Relaxed structures: HfPtSe2Te2

Biaxial strain was applied to HfPtSe2Te2 in the (100) plane. Positive strain is tensile. Indices refer to the conventional cell of the ordered crystal (Pm). The atoms and the rest of the lattice relaxed, so that the only stress is the imposed one.

HfPtSe2Te2 (Pm), -1.5% biaxial strain in the (100) plane, relaxed in PBE+D3(BJ) (VASP):
{"group": "Pm", "cell": {"a": 6.127, "b": 3.777, "c": 6.247, "beta": 91.88}, "sites": [["Hf", "1b", 0.4527, 0.5, 0.0198], ["Pt", "1a", 0.0342, 0, 0.0097], ["Se", "1a", 0.6784, 0, 0.2374], ["Se", "1b", 0.1462, 0.5, 0.2774], ["Te", "1a", 0.3416, 0, 0.6932], ["Te", "1b", 0.8469, 0.5, 0.7625]]}

HfPtSe2Te2 (Pm), -3% biaxial strain in the (100) plane, relaxed in PBE+D3(BJ) (VASP):
{"group": "Pm", "cell": {"a": 6.035, "b": 3.72, "c": 6.358, "beta": 92.77}, "sites": [["Hf", "1b", 0.4535, 0.5, 0.0204], ["Pt", "1a", 0.0345, 0, 0.0096], ["Se", "1a", 0.6813, 0, 0.239], ["Se", "1b", 0.1503, 0.5, 0.2773], ["Te", "1a", 0.3377, 0, 0.695], ["Te", "1b", 0.8427, 0.5, 0.7588]]}

HfPtSe2Te2 (Pm), -4.5% biaxial strain in the (100) plane, relaxed in PBE+D3(BJ) (VASP):
{"group": "Pm", "cell": {"a": 5.943, "b": 3.662, "c": 6.472, "beta": 94.0}, "sites": [["Hf", "1b", 0.4549, 0.5, 0.0209], ["Pt", "1a", 0.0343, 0, 0.0097], ["Se", "1a", 0.6858, 0, 0.2413], ["Se", "1b", 0.1566, 0.5, 0.2771], ["Te", "1a", 0.3318, 0, 0.6964], ["Te", "1b", 0.8367, 0.5, 0.7546]]}

HfPtSe2Te2 (Pm), -4.5% biaxial strain in the (100) plane, other dimensions held, relaxed in PBE+D3(BJ) (VASP):
{"group": "Pm", "cell": {"a": 5.941, "b": 3.662, "c": 6.14, "beta": 91.2}, "sites": [["Hf", "1b", 0.4505, 0.5, 0.0175], ["Pt", "1a", 0.0373, 0, 0.0117], ["Se", "1a", 0.6697, 0, 0.2534], ["Se", "1b", 0.1415, 0.5, 0.2876], ["Te", "1a", 0.3521, 0, 0.6769], ["Te", "1b", 0.8489, 0.5, 0.7529]]}
